W3MoO12 (Cm)

The starting structure is that of WO3 (P-42_1m), with 1/4 of the W replaced by Mo in one ordered arrangement.

Method
r2SCAN: meta-GGA DFT (VASP), gave the structure
PET-OMat-S: machine-learned potential, relaxed for itself

Computing times, on virtual CPUs of a shared Intel Xeon server
Method | k-points | One run
r2SCAN (VASP) | 4×4×7 | not given
r2SCAN (GPAW) | 4×4×7 | 20 min on 8 CPUs
HSE06 (VASP) | 2×2×4 | not given
PET-OMat-S | n/a | under 1 s on 1 CPU
One run is the wall time to compute the 16-atom cell from scratch, at fixed geometry with those k-points, plus any analysis of its bands, orbitals and charges, which differs between methods.

Structure
The crystal is monoclinic (Cm). Its primitive cell in extended XYZ format, in Å:
16
Lattice="5.3633 -5.3686 -0.0014 5.3633 5.3686 -0.0014 -0.001 0 3.9025" pbc="T T T"
O 5.369 2.624 1.993
O 8.114 0 1.915
O 5.369 -2.624 1.993
O 2.616 0 1.92
O 6.741 -1.313 0.016
O 4.069 -4.003 3.889
O 4.069 4.003 3.889
O 3.999 1.301 0.025
O 6.679 -4.009 3.877
O 6.741 1.313 0.016
O 3.999 -1.301 0.025
O 6.679 4.009 3.877
Mo 2.442 0 3.639
W 5.343 2.474 0.221
W 5.343 -2.474 0.221
W 8.235 0 3.685

Mo has 6 O at 1.73 to 2.19 Å; W has 6 O at 1.77 to 2.14 Å.

Properties
Property | Method and value
Formation energy (eV/atom) | r2SCAN gives −2.256
Bulk modulus (GPa) | PET-OMat-S gives 178

mBJ in the program VASP has no result, as it failed a test of convergence.

Stability
At 0 K, PBEsol in the program VASP finds it unstable, with imaginary vibration at the zone centre (down to 38i cm⁻¹).